Computed properties of HgMgS2 (P3m1)

This crystal was derived from CdZnS2 (R3m; itself made from CdS by substitution) by relaxing it anew from a structure of space group P3m1, then replacing Cd by Hg, then replacing Zn by Mg.

How was it computed?
The geometry is from PBE (VASP, 500 eV cutoff) under symmetry constraints. Single-point runs followed with the hybrid HSE03 (VASP) and r2SCAN (GPAW). Values from the machine-learned potential MACE-MPA-0 follow a separate relaxation.

Computing times, on virtual CPUs of a shared server
Method | k-points | One run
PBE (VASP) | 8×8×4 | not given
r2SCAN (GPAW) | 8×8×4 | 2.3 min on 2 CPUs
HSE03 (VASP) | 4×4×2 | not given
MACE-MPA-0 | n/a | under 1 s on 1 CPU
One run is the wall time to compute the 4-atom cell from scratch, at fixed geometry with those k-points, plus any analysis of its bands, orbitals and charges, which differs between methods.

Spin-orbit coupling is left out of the properties listed below, though the crystal holds Hg. The formation energy's elemental references include the S8 molecule.

Where are the atoms?
The crystal is trigonal (P3m1). Its primitive cell in POSCAR format:
HgMgS2
1.0
4.1465 0 0
-2.0733 3.591 0
0 0 6.7072
S Mg Hg
2 1 1
Direct
0.3333 0.6667 0.8904
0 0 0.363
0 0 0.9938
0.3333 0.6667 0.5048

Mg has 4 S at 2.48 to 2.49 Å; Hg has 4 S at 2.58 to 2.59 Å.

What does the calculation predict?
Property | Method and value
Band gap (eV) | PBE gives 0.76, HSE03 gives 1.49, r2SCAN gives 1.18
Formation energy (eV/atom) | PBE gives −0.759, MACE-MPA-0 gives −0.775
Volume per atom (Å³) | PBE gives 24.97, MACE-MPA-0 gives 25.14
Bulk modulus (GPa) | PBE gives 53, MACE-MPA-0 gives 51
Harmonic-mean electron mass (m_e) | PBE gives 0.117
Harmonic-mean hole mass (m_e) | PBE gives 0.32
Shear modulus (GPa) | PBE gives 17, MACE-MPA-0 gives 15

In PBE the gap is direct; the valence edge is mainly S p and Hg d; the conduction edge is mainly Hg s and S s. G0W0@PBE in the program ABINIT has no result, as it failed a test of convergence.

What is known of its stability?
At 0 K, PBE finds no imaginary vibration at the zone centre.